Relaxed structures: ReSTe

Films of ReSTe with (001) faces were cut to different thicknesses. Each has the bulk's composition, and bare surfaces. The in-plane lattice was held at the bulk's, and all atoms relaxed.

ReSTe (F-43m), relaxed in PBEsol (GPAW):
{"group": "F-43m", "cell": {"a": 10.011}, "sites": [["Re", "16e", 0.0979, 0.0979, 0.9021], ["S", "16e", 0.1303, 0.1303, 0.1303], ["Te", "16e", 0.1269, 0.1269, 0.6269]]}

The (001) surface of ReSTe (F-43m), 15.1 Å film, relaxed in PBEsol (GPAW):
36
Lattice="7.0789 0 0 0 7.0789 0 0 0 25.6461" pbc="T T F"
Te 0 1.966 6.228
Te 0 5.113 6.228
S 3.539 1.737 6.496
S 3.539 5.342 6.496
Re 2.139 3.539 6.909
Re 4.94 3.539 6.909
Re 3.539 2.147 8.824
Re 3.539 4.932 8.824
Te 1.788 0 9.082
Te 5.29 0 9.082
S 1.697 3.539 9.135
S 5.382 3.539 9.135
S 0 1.842 11.507
S 0 5.237 11.507
Te 3.539 1.732 11.573
Te 3.539 5.347 11.573
Re 1.385 0 11.851
Re 5.694 0 11.851
Re 0 1.385 13.795
Re 0 5.694 13.795
S 1.842 0 14.139
S 5.237 0 14.139
Te 1.732 3.539 14.073
Te 5.347 3.539 14.073
S 3.539 1.697 16.511
S 3.539 5.382 16.511
Te 0 1.788 16.564
Te 0 5.29 16.564
Re 2.147 3.539 16.823
Re 4.932 3.539 16.823
Re 3.539 2.139 18.737
Re 3.539 4.94 18.737
S 1.737 3.539 19.15
S 5.342 3.539 19.15
Te 1.966 0 19.418
Te 5.113 0 19.418
